Relaxed structures: WGeSi

A uniaxial stress strained WGeSi along [010]. Positive strain is tensile. Indices refer to the conventional cell of the ordered crystal (Cm). On the tetragonal axes of the simpler crystal in which Si and Ge aren't told apart, [010] is of the type <100>. The atoms and the rest of the lattice relaxed, so that the only stress is the imposed one.

WGeSi (Cm), relaxed in r2SCAN (VASP):
{"group": "Cm", "cell": {"a": 8.626, "b": 3.268, "c": 12.664, "beta": 106.8}, "sites": [["Ge", "2a", 0.0035, 0.5, 0.1676], ["Ge", "2a", 0.2458, 0.5, 0.0791], ["Ge", "2a", 0.2499, 0.5, 0.4151], ["Ge", "2a", 0.2508, 0, 0.5872], ["Si", "2a", 0.0057, 0, 0.6696], ["Si", "2a", 0.2501, 0, 0.9114], ["Si", "2a", 0.4955, 0.5, 0.3361], ["Si", "2a", 0.4985, 0, 0.8342], ["W", "2a", 0.0007, 0.5, 0.502], ["W", "2a", 0.2498, 0.5, 0.7523], ["W", "2a", 0.2523, 0, 0.2513], ["W", "2a", 0.4973, 0.5, 0.9941]]}

WGeSi (Cm), relaxed in PBEsol (GPAW):
{"group": "Cm", "cell": {"a": 8.64, "b": 3.257, "c": 12.646, "beta": 107.12}, "sites": [["Ge", "2a", 0.0031, 0.5, 0.1675], ["Ge", "2a", 0.2463, 0.5, 0.0793], ["Ge", "2a", 0.2496, 0.5, 0.4153], ["Ge", "2a", 0.2511, 0, 0.5869], ["Si", "2a", 0.0052, 0, 0.6695], ["Si", "2a", 0.2498, 0, 0.9119], ["Si", "2a", 0.496, 0.5, 0.3358], ["Si", "2a", 0.4989, 0, 0.834], ["W", "2a", 0.0006, 0.5, 0.5019], ["W", "2a", 0.2499, 0.5, 0.7523], ["W", "2a", 0.2524, 0, 0.2512], ["W", "2a", 0.4974, 0.5, 0.9943]]}

WGeSi (Cm), -1.5% uniaxial strain along [010], relaxed in r2SCAN (VASP):
{"group": "Cm", "cell": {"a": 8.647, "b": 3.219, "c": 12.706, "beta": 106.73}, "sites": [["Ge", "2a", 0.0034, 0.5, 0.1676], ["Ge", "2a", 0.2457, 0.5, 0.079], ["Ge", "2a", 0.2498, 0.5, 0.4151], ["Ge", "2a", 0.2511, 0, 0.5872], ["Si", "2a", 0.0059, 0, 0.6696], ["Si", "2a", 0.2499, 0, 0.9115], ["Si", "2a", 0.4955, 0.5, 0.3361], ["Si", "2a", 0.4985, 0, 0.8341], ["W", "2a", 0.0007, 0.5, 0.502], ["W", "2a", 0.25, 0.5, 0.7524], ["W", "2a", 0.2526, 0, 0.2513], ["W", "2a", 0.4969, 0.5, 0.9939]]}

WGeSi (Cm), -1.5% uniaxial strain along [010], relaxed in PBEsol (GPAW):
{"group": "Cm", "cell": {"a": 8.663, "b": 3.208, "c": 12.695, "beta": 107.02}, "sites": [["Ge", "2a", 0.0031, 0.5, 0.1675], ["Ge", "2a", 0.2462, 0.5, 0.0793], ["Ge", "2a", 0.2495, 0.5, 0.4153], ["Ge", "2a", 0.2514, 0, 0.587], ["Si", "2a", 0.0054, 0, 0.6696], ["Si", "2a", 0.2495, 0, 0.9119], ["Si", "2a", 0.496, 0.5, 0.3358], ["Si", "2a", 0.4989, 0, 0.8339], ["W", "2a", 0.0006, 0.5, 0.502], ["W", "2a", 0.2501, 0.5, 0.7524], ["W", "2a", 0.2527, 0, 0.2513], ["W", "2a", 0.4968, 0.5, 0.9941]]}

WGeSi (Cm), -3% uniaxial strain along [010], relaxed in r2SCAN (VASP):
{"group": "Cm", "cell": {"a": 8.671, "b": 3.17, "c": 12.753, "beta": 106.65}, "sites": [["Ge", "2a", 0.0035, 0.5, 0.1676], ["Ge", "2a", 0.2456, 0.5, 0.0789], ["Ge", "2a", 0.2495, 0.5, 0.4151], ["Ge", "2a", 0.2515, 0, 0.5874], ["Si", "2a", 0.006, 0, 0.6697], ["Si", "2a", 0.2496, 0, 0.9116], ["Si", "2a", 0.4956, 0.5, 0.3361], ["Si", "2a", 0.4985, 0, 0.8339], ["W", "2a", 0.0007, 0.5, 0.502], ["W", "2a", 0.2502, 0.5, 0.7525], ["W", "2a", 0.253, 0, 0.2514], ["W", "2a", 0.4963, 0.5, 0.9937]]}

WGeSi (Cm), -3% uniaxial strain along [010], relaxed in PBEsol (GPAW):
{"group": "Cm", "cell": {"a": 8.689, "b": 3.159, "c": 12.747, "beta": 106.91}, "sites": [["Ge", "2a", 0.0031, 0.5, 0.1675], ["Ge", "2a", 0.246, 0.5, 0.0792], ["Ge", "2a", 0.2492, 0.5, 0.4153], ["Ge", "2a", 0.2517, 0, 0.5872], ["Si", "2a", 0.0057, 0, 0.6696], ["Si", "2a", 0.2493, 0, 0.912], ["Si", "2a", 0.496, 0.5, 0.3358], ["Si", "2a", 0.4989, 0, 0.8337], ["W", "2a", 0.0006, 0.5, 0.5019], ["W", "2a", 0.2503, 0.5, 0.7525], ["W", "2a", 0.2529, 0, 0.2513], ["W", "2a", 0.4963, 0.5, 0.9939]]}

WGeSi (Cm), -4.5% uniaxial strain along [010], relaxed in r2SCAN (VASP):
{"group": "Cm", "cell": {"a": 8.699, "b": 3.121, "c": 12.804, "beta": 106.57}, "sites": [["Ge", "2a", 0.0035, 0.5, 0.1675], ["Ge", "2a", 0.2455, 0.5, 0.0789], ["Ge", "2a", 0.2493, 0.5, 0.4151], ["Ge", "2a", 0.2517, 0, 0.5875], ["Si", "2a", 0.0062, 0, 0.6698], ["Si", "2a", 0.2494, 0, 0.9117], ["Si", "2a", 0.4956, 0.5, 0.3361], ["Si", "2a", 0.4986, 0, 0.8338], ["W", "2a", 0.0006, 0.5, 0.502], ["W", "2a", 0.2504, 0.5, 0.7527], ["W", "2a", 0.2533, 0, 0.2515], ["W", "2a", 0.4959, 0.5, 0.9935]]}

WGeSi (Cm), -4.5% uniaxial strain along [010], relaxed in PBEsol (GPAW):
{"group": "Cm", "cell": {"a": 8.72, "b": 3.11, "c": 12.805, "beta": 106.81}, "sites": [["Ge", "2a", 0.0031, 0.5, 0.1674], ["Ge", "2a", 0.2458, 0.5, 0.0792], ["Ge", "2a", 0.2491, 0.5, 0.4153], ["Ge", "2a", 0.2518, 0, 0.5873], ["Si", "2a", 0.0059, 0, 0.6696], ["Si", "2a", 0.2491, 0, 0.912], ["Si", "2a", 0.496, 0.5, 0.3359], ["Si", "2a", 0.4989, 0, 0.8335], ["W", "2a", 0.0005, 0.5, 0.5018], ["W", "2a", 0.2506, 0.5, 0.7527], ["W", "2a", 0.2533, 0, 0.2514], ["W", "2a", 0.4958, 0.5, 0.9937]]}

WGeSi (Cm), -4.5% uniaxial strain along [010], other dimensions held, relaxed in r2SCAN (VASP):
{"group": "Cm", "cell": {"a": 8.626, "b": 3.121, "c": 12.665, "beta": 106.8}, "sites": [["Ge", "2a", 0.003, 0.5, 0.1676], ["Ge", "2a", 0.2459, 0.5, 0.079], ["Ge", "2a", 0.2491, 0.5, 0.4152], ["Ge", "2a", 0.2519, 0, 0.5873], ["Si", "2a", 0.0057, 0, 0.6698], ["Si", "2a", 0.2491, 0, 0.9119], ["Si", "2a", 0.496, 0.5, 0.3359], ["Si", "2a", 0.4989, 0, 0.8337], ["W", "2a", 0.0007, 0.5, 0.502], ["W", "2a", 0.2503, 0.5, 0.7526], ["W", "2a", 0.253, 0, 0.2513], ["W", "2a", 0.4962, 0.5, 0.9939]]}

WGeSi (Cm), -4.5% uniaxial strain along [010], other dimensions held, relaxed in PBEsol (GPAW):
{"group": "Cm", "cell": {"a": 8.64, "b": 3.11, "c": 12.646, "beta": 107.12}, "sites": [["Ge", "2a", 0.0027, 0.5, 0.1675], ["Ge", "2a", 0.2463, 0.5, 0.0792], ["Ge", "2a", 0.2489, 0.5, 0.4153], ["Ge", "2a", 0.2521, 0, 0.5871], ["Si", "2a", 0.0053, 0, 0.6697], ["Si", "2a", 0.2488, 0, 0.9122], ["Si", "2a", 0.4965, 0.5, 0.3357], ["Si", "2a", 0.4992, 0, 0.8335], ["W", "2a", 0.0006, 0.5, 0.5019], ["W", "2a", 0.2504, 0.5, 0.7526], ["W", "2a", 0.2529, 0, 0.2512], ["W", "2a", 0.4962, 0.5, 0.9941]]}
